Tetragonal Sc3Y2N5 from first principles

Sc3Y2N5 was built from Sc3In2N5 (I4/mmm; itself made from ScN by substitution) by replacing In by Y.

VASP relaxed the cell in PBEsol, with PBE PAW potentials (N, Sc_sv, Y_sv), a 520 eV cutoff, Gaussian smearing of 0.02 eV. A copy was also relaxed with the machine-learned potential PET-OMat-S+D3(BJ).

Computing times, on virtual CPUs of a shared server
Method | k-points | One run
PBEsol (VASP) | 7×7×7 | 3.8 min on 1 CPU
PET-OMat-S+D3(BJ) | n/a | under 1 s on 1 CPU
One run is the wall time to compute the 10-atom cell from scratch, at fixed geometry with those k-points, plus any analysis of its bands, orbitals and charges, which differs between methods.

Formation energy (eV/atom): PBEsol gives −1.934, PET-OMat-S+D3(BJ) gives −1.982
Volume per atom (Å³): PBEsol gives 12.53, PET-OMat-S+D3(BJ) gives 12.58
Bulk modulus (GPa): PET-OMat-S+D3(BJ) gives 180

It has no band gap in PBEsol.

At 0 K, PET-OMat-S+D3(BJ) finds no imaginary vibration in a supercell of 40 atoms.

Tetragonal, I4/mmm (No. 139), with a = 3.292 Å, c = 23.136 Å
N 4e (0, 0, 0.1007), 4e (0, 0, 0.2961), 2b (0, 0, 1/2)
Sc 2a (0, 0, 0), 4e (0, 0, 0.2029)
Y 4e (0, 0, 0.3987)

Y has 6 N at 2.33 to 2.37 Å; Sc has 6 N at 2.16 to 2.36 Å.